Relaxed structures: Hf2ZrS4Se2

One point defect at a time was put into Hf2ZrS4Se2: Se vacancy; S-on-Se antisite. The perfect cell has 27 atoms. Its lattice was held, and the atoms relaxed.

A neutral Se vacancy in Hf2ZrS4Se2 (C2/m), 27-atom cell, relaxed in PBE+D3(BJ) (VASP):
26
Lattice="-2.2853 0 8.267 -6.7073 -5.4771 -0.1075 6.7073 -5.4771 0.1075" pbc="T T T"
Zr -0.095 -9.124 0.043
Zr -0.013 -5.477 0.006
Zr -0.095 -1.83 0.043
S -4.404 -7.202 0.988
S -4.404 -3.752 0.988
S 2.256 -5.477 1.265
S -0.765 -7.286 1.692
S -0.765 -3.669 1.692
S 5.845 -5.477 1.763
Hf 1.564 -7.506 2.553
Hf 1.564 -3.448 2.553
Hf -5.317 -5.477 2.674
Se -2.903 -9.174 3.808
Se -2.862 -5.477 3.806
Se -2.903 -1.78 3.808
Se 0.548 -9.045 4.438
Se 0.548 -1.909 4.438
Hf -3.752 -7.297 5.542
Hf -3.752 -3.657 5.542
Hf 3.196 -5.477 5.761
S -8.1 -5.477 6.606
S -1.503 -7.31 6.671
S -1.503 -3.644 6.671
S 2.109 -7.246 7.147
S -4.577 -5.477 7.09
S 2.109 -3.708 7.147

A neutral S-on-Se antisite in Hf2ZrS4Se2 (C2/m), 27-atom cell, relaxed in PBE+D3(BJ) (VASP):
27
Lattice="-2.2853 0 8.267 -6.7073 -5.4771 -0.1075 6.7073 -5.4771 0.1075" pbc="T T T"
Zr -0.002 -9.131 0.002
Zr 0.003 -5.477 0
Zr -0.002 -1.824 0.002
S -4.442 -7.312 1.087
S -4.442 -3.642 1.087
S 2.27 -5.477 1.185
S -0.79 -7.299 1.613
S -0.79 -3.655 1.613
S 5.92 -5.477 1.719
Hf -5.226 -5.477 2.639
Hf 1.462 -7.285 2.768
Hf 1.462 -3.669 2.768
Se -2.842 -9.128 3.804
Se -2.833 -5.477 3.804
Se -2.842 -1.826 3.804
S 0.693 -5.477 4.387
Se 0.548 -9.125 4.469
Se 0.548 -1.829 4.469
Hf -3.763 -7.303 5.52
Hf -3.763 -3.651 5.52
Hf 2.907 -5.477 5.619
S -8.225 -5.477 6.546
S -1.499 -7.305 6.659
S -1.499 -3.649 6.659
S -4.557 -5.477 7.082
S 2.141 -7.302 7.189
S 2.141 -3.652 7.189
